Ti2VMoSe8 (Cm)

This crystal was derived from Ti2NbMoSe8 (Cm; itself made from MoSe2 by substitution) by replacing Nb by V.

Method
We optimised the atoms and lattice with plane-wave r2SCAN+rVV10 in our DFT code, keeping the symmetry. We then ran the hybrid HSE06 (our DFT code) on the result. For comparison we relaxed it with rVV10 (our DFT code).

Computing times, on virtual CPUs of a shared AMD EPYC server
Method | k-points | One run
r2SCAN+rVV10 (our DFT code) | 8×5×8 | 3.8 min on 12 CPUs
r2SCAN+rVV10 (VASP) | 8×5×8 | not given
rVV10 (our DFT code) | 8×5×8 | 2.1 min on 6 CPUs
HSE06 (our DFT code) | 8×5×8 | 4.9 min on 16 CPUs
PBEsol+DMFT (w2dynamics) | 10×6×10 | not given
One run is the wall time to compute the 12-atom cell from scratch, at fixed geometry with those k-points, plus any analysis of its bands, orbitals and charges, which differs between methods. DMFT's k-points and times are for primitive cells, which can have fewer atoms, and one run covers its bands and all the iterations of its loop.

r2SCAN+rVV10 tends to overstate a metal's moments. HSE06 tends to make a metal's bands too wide and its moments too large, so a GGA is often nearer to measurement. The density of states is a broadened average over interpolated bands, and can be 20% or more from the value at the Fermi level itself. Bulk Ti2VMoSe8 was computed with parallel spins. At its relaxed geometry under rVV10, the lower of two antiparallel starts ends within 15 meV per magnetic atom, so the true order is left open.

Structure
The crystal is monoclinic (Cm). Its primitive cell in extended XYZ format, in Å:
12
Lattice="0 -3.3892 0 -5.9346 0 0.0073 2.9788 1.6946 -12.6861" pbc="T T T"
Ti 1.033 -1.695 -9.511
Ti -4.013 0 -3.168
Se 2.006 0 -11.125
Se 0.992 -1.695 -4.814
Se -3.924 0 -7.899
Se -4.937 -1.695 -1.522
Se -1.021 -1.695 -11.073
Se -1.949 0 -4.774
Se -1.02 -1.695 -7.948
Se -1.951 0 -1.561
V -1.994 0 -9.513
Mo -0.957 -1.695 -3.166

Properties
Property | r2SCAN+rVV10 | HSE06 | rVV10
Formation energy (eV/atom) | −0.937 | n/a | −0.746
Spin moment per atom (μB) | 0.09 | 0.09 | 0.09
Volume per atom (Å³) | 21.26 | n/a | 21.88
Density of states within 0.4 eV of E_F (states/eV per atom) | 0.46 | 0.18 | 0.59

It has no band gap in r2SCAN+rVV10, and the states at the Fermi level are mainly Se p, Mo d and Ti d. It has none in HSE06 either. Dynamical mean-field theory (PBEsol+DMFT in w2dynamics; U = 3.2 eV and J = 0.53 eV on Mo d; U = 3.7 eV and J = 0.57 eV on Ti d; U = 4.9 eV and J = 0.64 eV on V d; a static U of 3 eV on Se p) describes the paramagnet at 600 K. Such results depend on U and J, and some true Mott insulators stay metals. The paramagnet is a metal whose quasiparticles are damped, so its mass enhancement is rough. It has a mass enhancement of 1.5 and unscreened d moments of up to 0.8 μB.